Relaxed structures: AuIn2

In AuIn2, every Au atom was replaced by Ni or Cu. Each began in the structure of AuIn2, and the atoms and the lattice relaxed within its symmetry.

AuIn2 (Fm-3m), relaxed in r2SCAN-L (VASP):
{"group": "Fm-3m", "cell": {"a": 6.657}, "sites": [["Au", "4a", 0, 0, 0], ["In", "8c", 0.25, 0.25, 0.25]]}

NiIn2 (Fm-3m), relaxed in r2SCAN-L (VASP):
{"group": "Fm-3m", "cell": {"a": 6.208}, "sites": [["In", "8c", 0.25, 0.25, 0.25], ["Ni", "4a", 0, 0, 0]]}

NiIn2 (Fm-3m), relaxed in MS2 (GPAW):
{"group": "Fm-3m", "cell": {"a": 6.116}, "sites": [["In", "8c", 0.25, 0.25, 0.25], ["Ni", "4a", 0, 0, 0]]}

CuIn2 (Fm-3m), relaxed in r2SCAN-L (VASP):
{"group": "Fm-3m", "cell": {"a": 6.348}, "sites": [["Cu", "4a", 0, 0, 0], ["In", "8c", 0.25, 0.25, 0.25]]}

CuIn2 (Fm-3m), relaxed in MS2 (GPAW):
{"group": "Fm-3m", "cell": {"a": 6.234}, "sites": [["Cu", "4a", 0, 0, 0], ["In", "8c", 0.25, 0.25, 0.25]]}

NiIn2 (Fm-3m), held on the lattice of AuIn2, spin-polarized, relaxed in r2SCAN (our DFT code):
{"group": "Fm-3m", "cell": {"a": 6.575}, "sites": [["In", "8c", 0.25, 0.25, 0.25], ["Ni", "4a", 0, 0, 0]]}

NiIn2 (Fm-3m), held on the lattice of AuIn2, spin-polarized, relaxed in PBEsol (our DFT code):
{"group": "Fm-3m", "cell": {"a": 6.544}, "sites": [["In", "8c", 0.25, 0.25, 0.25], ["Ni", "4a", 0, 0, 0]]}

NiIn2 (Fm-3m), held on the lattice of AuIn2, spin-polarized, relaxed in LDA (VASP):
{"group": "Fm-3m", "cell": {"a": 6.477}, "sites": [["In", "8c", 0.25, 0.25, 0.25], ["Ni", "4a", 0, 0, 0]]}

NiIn2 (Fm-3m), held on the lattice of AuIn2, spin-polarized, relaxed in r2SCAN-L (VASP):
{"group": "Fm-3m", "cell": {"a": 6.656}, "sites": [["In", "8c", 0.25, 0.25, 0.25], ["Ni", "4a", 0, 0, 0]]}

NiIn2 (Fm-3m), held on the lattice of AuIn2, spin-polarized, relaxed in MS2 (GPAW):
{"group": "Fm-3m", "cell": {"a": 6.504}, "sites": [["In", "8c", 0.25, 0.25, 0.25], ["Ni", "4a", 0, 0, 0]]}
